Trigonal Cd3Zn4S5Se2 from first principles

This crystal was modelled from Mg3Zn4S5Se2 (R3m; itself made from ZnS by substitution) by replacing Mg by Cd.

Method
VASP relaxed the cell in r2SCAN, with PBE PAW potentials (S, Zn, Se, Cd), a 450 eV cutoff, Gaussian smearing of 0.02 eV. That geometry also served for the hybrid HSE06 (VASP). A copy was also relaxed with PBEsol (VASP).

Computing times, on virtual CPUs of a shared AMD EPYC server
Method | k-points | One run
r2SCAN (VASP) | 8×8×8 | 7.6 min on 16 CPUs
PBEsol (VASP) | 8×8×8 | 2.9 min on 12 CPUs
HSE06 (VASP) | 4×4×4 | 39 min on 16 CPUs
One run is the wall time to compute the 14-atom cell from scratch, at fixed geometry with those k-points, plus any analysis of its bands, orbitals and charges, which differs between methods.

The formation energy's elemental references include the S8 molecule.

Structure
Trigonal, R3m (No. 160, hexagonal axes), with a = 3.982 Å, c = 69.858 Å
Cd 3a (0, 0, 0.9945), 3a (0, 0, 0.4761), 3a (0, 0, 0.7158)
S 3a (0, 0, 0.9583), 3a (0, 0, 0.2483), 3a (0, 0, 0.5380), 3a (0, 0, 0.4399), 3a (0, 0, 0.0634)
Zn 3a (0, 0, 0.2816), 3a (0, 0, 0.5714), 3a (0, 0, 0.1947), 3a (0, 0, 0.0966)
Se 3a (0, 0, 0.1598), 3a (0, 0, 0.6782)

Stability
At 0 K, the machine-learned potential MACE-MPA-0 finds no imaginary vibration in a supercell of 56 atoms.

Properties
Band gap (eV): r2SCAN gives 1.13, HSE06 gives 1.68, PBEsol gives 0.60
Formation energy (eV/atom): r2SCAN gives −0.826, PBEsol gives −0.655
Volume per atom (Å³): r2SCAN gives 22.84, PBEsol gives 22.38
Harmonic-mean electron mass (m_e): r2SCAN gives 0.157, PBEsol gives 0.114
Harmonic-mean hole mass (m_e): r2SCAN gives 0.50, PBEsol gives 0.40

In r2SCAN the gap is direct; the valence edge is mainly Se p; the conduction edge is mainly S s, Zn s and Cd s.